Relaxed structures: Na2LiInF6

In Na2LiInF6, every In atom was replaced by Al, Sc or Tl. Each began in the structure of Na2LiInF6, and the atoms and the lattice relaxed within its symmetry.

Na2LiInF6 (Fm-3m), unstable to distortion according to a learned potential, relaxed in PBEsol (VASP):
{"group": "Fm-3m", "cell": {"a": 8.046}, "sites": [["F", "24e", 0, 0, 0.2561], ["In", "4a", 0, 0, 0], ["Li", "4b", 0, 0, 0.5], ["Na", "8c", 0.25, 0.25, 0.25]]}

Na2LiAlF6 (Fm-3m), unstable to distortion according to a learned potential, relaxed in PBEsol (VASP):
{"group": "Fm-3m", "cell": {"a": 7.533}, "sites": [["Al", "4a", 0, 0, 0], ["F", "24e", 0, 0, 0.2395], ["Li", "4b", 0, 0, 0.5], ["Na", "8c", 0.25, 0.25, 0.25]]}

Na2LiTlF6 (Fm-3m), unstable to distortion according to a learned potential, relaxed in PBEsol (VASP):
{"group": "Fm-3m", "cell": {"a": 8.21}, "sites": [["F", "24e", 0, 0, 0.261], ["Li", "4b", 0, 0, 0.5], ["Na", "8c", 0.25, 0.25, 0.25], ["Tl", "4a", 0, 0, 0]]}
